Crystal record: Ge8S3Se4Te (R3m)

The starting structure is that of GeSe (Fm-3m), with 1/8 of the Se replaced by Te and 3/8 of the Se replaced by S in one ordered arrangement.

Method
The DFT code relaxed the cell in r2SCAN, with the DFT code's soft PAW datasets, plane waves to 500 eV, Gaussian smearing of 0.1 eV. That geometry also served for the hybrid HSE06.

Computing times, on virtual CPUs of a shared AMD EPYC server
Method | k-points | One run
r2SCAN | 10×10×10 | 3.4 min on 8 CPUs
HSE06 | 6×6×6 | 2 min on 16 CPUs
PBE0 | 6×6×6 | 1.9 min on 16 CPUs
One run is the wall time to compute the 16-atom cell from scratch, at fixed geometry with those k-points, plus any analysis of its bands, orbitals and charges, which differs between methods.

Spin-orbit coupling is left out of the properties listed below, though the crystal holds Te. The formation energy's elemental references include the S8 molecule. For the thermal conductivity, force constants were fitted to randomly displaced supercells, with k-meshes of their own, for the phonons' Boltzmann equation with three-phonon, four-phonon and isotope scattering. The crystal is perfect, ordered and at its 0 K volume, and conduction and scattering by electrons are left out. With r2SCAN or PBEsol, half of about 90 measured crystals came within a fifth and nine in ten within a factor of 2, not counting the softest and most anharmonic, for which no value is given. Heat that tunnels between modes is added, by Wigner's formula. Where no program gave Born charges under r2SCAN, PBEsol's were used, which in eleven tests changed a value by up to 4%. A random alloy can conduct several times less than an ordered one, and tens of times less if its masses differ widely.

Structure
The crystal is trigonal (R3m). Its primitive cell in extended XYZ format, in Å:
16
Lattice="1.9452 3.3693 0 -1.9452 3.3693 0 0 -2.2462 28.5137" pbc="T T T"
S 0 4.492 2.149
S 0 4.492 12.737
S 0 2.246 19.704
Ge 0 4.492 28.491
Ge 0 2.246 3.335
Ge 0 4.492 6.925
Ge 0 0 10.551
Ge 0 2.246 13.925
Ge 0 4.492 17.525
Ge 0 0 20.874
Ge 0 2.246 24.812
Se 0 0 5.579
Se 0 2.246 9.202
Se 0 0 16.178
Se 0 0 27.144
Te 0 4.492 23.236

Stability
The polar vibrations of monochalcogenides of Ge, Sn or Pb are sensitive to the pseudopotential, the basis and, with a narrow gap or none, the k-mesh. Under one functional, two programs can differ on them by tens of cm⁻¹, and even on whether the cell is stable, so a difference between methods needn't come from the functional. At 0 K, r2SCAN finds no imaginary vibration at the zone centre.

Properties
Method | Band gap (eV) | Formation energy (eV/atom) | Volume per atom (Å³) | Mean lattice thermal conductivity at 300 K (W/(m K))
r2SCAN | 0.25 | −0.145 | 23.36 | 1.37
HSE06 | 0.40 | n/a | n/a | n/a

PBE0 typically makes a semiconductor's gap 0.5 eV too wide. The hybrid PBE0 in a DFT program disagrees on the band gap, giving 0.90 eV. PBEsol in a DFT program disagrees on the volume per atom, giving 21.40 Å³.